Relaxed structures: SnGe2

Films of SnGe2 were cut with (001), (100) or (110) faces. Hydrogen caps every broken bond. Indices refer to the conventional cell of the ordered crystal (Imma). On the cubic axes of the simpler crystal in which Ge and Sn aren't told apart, (001) is of the type {100}, (100) is of the type {110} and (110) is of the type {210}. The in-plane lattice was held at the bulk's, and all atoms relaxed.

SnGe2 (Imma), relaxed in r2SCAN:
{"group": "Imma", "cell": {"a": 4.205, "b": 12.709, "c": 5.992}, "sites": [["Ge", "8h", 0, 0.0733, 0.3648], ["Sn", "4e", 0, 0.25, 0.5996]]}

SnGe2 (Imma), relaxed in PBEsol:
{"group": "Imma", "cell": {"a": 4.188, "b": 12.691, "c": 5.997}, "sites": [["Ge", "8h", 0, 0.0732, 0.6353], ["Sn", "4e", 0, 0.25, 0.4017]]}

The (001) surface of SnGe2 (Imma), 12.0 Å film, hydrogen-capped, relaxed in r2SCAN:
36
Lattice="4.206 0 0 0 12.7095 0 0 0 25.6688" pbc="T T F"
H 2.103 1.836 6.358
H 2.103 4.519 6.358
H 2.103 0.092 6.71
H 2.103 6.262 6.71
H 2.103 8.673 6.978
H 2.103 10.391 6.978
Sn 2.103 3.177 7.413
Ge 2.103 7.364 7.763
Ge 2.103 11.701 7.763
Ge 0 7.322 9.081
Ge 0 11.742 9.081
Sn 0 3.177 9.193
Sn 0 9.532 10.513
Ge 0 0.932 10.632
Ge 0 5.423 10.632
Ge 2.103 0.927 12.009
Ge 2.103 5.427 12.009
Sn 2.103 9.532 12.283
Sn 2.103 3.177 13.386
Ge 2.103 7.282 13.66
Ge 2.103 11.782 13.66
Ge 0 7.287 15.036
Ge 0 11.777 15.036
Sn 0 3.177 15.155
Sn 0 9.532 16.475
Ge 0 0.968 16.588
Ge 0 5.387 16.588
Ge 2.103 1.009 17.906
Ge 2.103 5.346 17.906
Sn 2.103 9.532 18.256
H 2.103 2.318 18.691
H 2.103 4.036 18.691
H 2.103 6.447 18.959
H 2.103 12.617 18.959
H 2.103 8.191 19.311
H 2.103 10.874 19.311

The (001) surface of SnGe2 (Imma), 12.0 Å film, hydrogen-capped, relaxed in PBEsol:
36
Lattice="4.1877 0 0 0 12.6906 0 0 0 25.6688" pbc="T T F"
H 2.094 1.795 6.404
H 2.094 4.55 6.404
H 2.094 0.122 6.7
H 2.094 6.223 6.7
H 2.094 8.69 6.96
H 2.094 10.346 6.96
Sn 2.094 3.173 7.436
Ge 2.094 7.358 7.749
Ge 2.094 11.678 7.749
Ge 0 7.315 9.073
Ge 0 11.721 9.073
Sn 0 3.173 9.219
Sn 0 9.518 10.51
Ge 0 0.925 10.633
Ge 0 5.421 10.633
Ge 2.094 0.922 12.007
Ge 2.094 5.423 12.007
Sn 2.094 9.518 12.293
Sn 2.094 3.173 13.376
Ge 2.094 7.268 13.662
Ge 2.094 11.768 13.662
Ge 0 7.27 15.036
Ge 0 11.766 15.036
Sn 0 3.173 15.158
Sn 0 9.518 16.45
Ge 0 0.97 16.595
Ge 0 5.376 16.595
Ge 2.094 1.013 17.92
Ge 2.094 5.332 17.92
Sn 2.094 9.518 18.233
H 2.094 2.344 18.709
H 2.094 4.001 18.709
H 2.094 6.467 18.969
H 2.094 12.569 18.969
H 2.094 8.14 19.265
H 2.094 10.896 19.265

The (100) surface of SnGe2 (Imma), 8.4 Å film, hydrogen-capped, relaxed in r2SCAN:
36
Lattice="12.7095 0 0 0 5.9911 0 0 0 21.9234" pbc="T T F"
H 3.177 1.335 6.163
H 9.532 4.656 6.163
H 7.117 1.731 6.742
H 11.948 1.731 6.742
H 0.762 4.26 6.742
H 5.593 4.26 6.742
Sn 3.177 0.565 7.706
Sn 9.532 5.426 7.706
Ge 7.284 0.792 7.952
Ge 11.78 0.792 7.952
Ge 0.929 5.199 7.952
Ge 5.426 5.199 7.952
Sn 3.177 2.368 9.86
Sn 9.532 3.623 9.86
Ge 7.302 2.2 9.951
Ge 11.762 2.2 9.951
Ge 0.948 3.791 9.951
Ge 5.407 3.791 9.951
Ge 7.302 0.796 11.972
Ge 11.762 0.796 11.972
Ge 0.948 5.195 11.972
Ge 5.407 5.195 11.972
Sn 3.177 0.628 12.064
Sn 9.532 5.363 12.064
Ge 7.284 2.204 13.971
Ge 11.78 2.204 13.971
Ge 0.929 3.787 13.971
Ge 5.426 3.787 13.971
Sn 3.177 2.431 14.217
Sn 9.532 3.56 14.217
H 7.117 1.264 15.181
H 11.948 1.264 15.181
H 0.762 4.727 15.181
H 5.593 4.727 15.181
H 3.177 1.66 15.761
H 9.532 4.331 15.761

The (100) surface of SnGe2 (Imma), 8.4 Å film, hydrogen-capped, relaxed in PBEsol:
36
Lattice="12.6906 0 0 0 5.9964 0 0 0 21.9234" pbc="T T F"
H 3.173 1.335 6.173
H 9.518 4.661 6.173
H 7.108 1.738 6.736
H 11.928 1.738 6.736
H 0.762 4.258 6.736
H 5.583 4.258 6.736
Sn 3.173 0.562 7.724
Sn 9.518 5.434 7.724
Ge 7.274 0.792 7.959
Ge 11.762 0.792 7.959
Ge 0.929 5.204 7.959
Ge 5.417 5.204 7.959
Sn 3.173 2.369 9.864
Sn 9.518 3.627 9.864
Ge 7.293 2.203 9.954
Ge 11.743 2.203 9.954
Ge 0.948 3.793 9.954
Ge 5.398 3.793 9.954
Ge 7.293 0.795 11.969
Ge 11.743 0.795 11.969
Ge 0.948 5.202 11.969
Ge 5.398 5.202 11.969
Sn 3.173 0.629 12.059
Sn 9.518 5.367 12.059
Ge 7.274 2.206 13.964
Ge 11.762 2.206 13.964
Ge 0.929 3.791 13.964
Ge 5.417 3.791 13.964
Sn 3.173 2.436 14.2
Sn 9.518 3.56 14.2
H 7.108 1.26 15.187
H 11.928 1.26 15.187
H 0.762 4.736 15.187
H 5.583 4.736 15.187
H 3.173 1.663 15.751
H 9.518 4.333 15.751

The (110) surface of SnGe2 (Imma), 11.9 Å film, hydrogen-capped, relaxed in r2SCAN:
26
Lattice="7.3334 0.0074 0 -2.4527 5.466 0 0 0 26.824" pbc="T T F"
H 2.522 3.018 6.787
H -0.727 5.36 6.931
H 5.885 3.015 7.009
Ge -0.737 4.1 7.814
H 5.639 1.109 8.2
Sn 1.774 3.443 8.281
Ge 5.558 0.023 9.29
Ge -1.934 4.813 9.823
Sn 1.914 1.538 10.335
Ge 4.396 1.086 11.18
Ge 5.399 3.277 11.738
Sn 0.594 2.882 12.396
Ge 1.928 5.04 13.144
Ge 4.235 4.292 13.68
Sn 0.689 0.977 14.427
Ge 3.217 0.59 15.086
Ge 4.221 2.781 15.644
Sn -0.63 2.321 16.489
Ge 0.764 4.512 17.001
Ge 3.059 3.843 17.534
Sn 6.843 0.423 18.543
H 2.977 2.758 18.624
Ge -0.432 5.225 19.01
H 2.732 0.851 19.815
H -0.442 3.965 19.893
H 6.094 0.848 20.037

The (110) surface of SnGe2 (Imma), 11.9 Å film, hydrogen-capped, relaxed in PBEsol:
26
Lattice="7.3237 0.0001 0 -2.4549 5.4708 0 0 0 26.824" pbc="T T F"
H 2.511 3.005 6.8
H -0.75 5.315 6.91
H 5.868 2.93 7.085
Ge -0.742 4.075 7.842
H 5.635 1.115 8.189
Sn 1.768 3.44 8.304
Ge 5.551 0.02 9.293
Ge -1.936 4.82 9.837
Sn 1.911 1.537 10.349
Ge 4.391 1.081 11.183
Ge 5.389 3.272 11.746
Sn 0.591 2.884 12.4
Ge 1.922 5.041 13.144
Ge 4.225 4.29 13.68
Sn 0.687 0.976 14.424
Ge 3.212 0.588 15.078
Ge 4.211 2.779 15.641
Sn -0.634 2.323 16.475
Ge 0.758 4.51 16.987
Ge 3.051 3.84 17.531
Sn 6.833 0.42 18.52
H 2.967 2.745 18.635
Ge -0.435 5.255 18.982
H 2.733 0.929 19.739
H -0.427 4.015 19.914
H 6.09 0.855 20.024
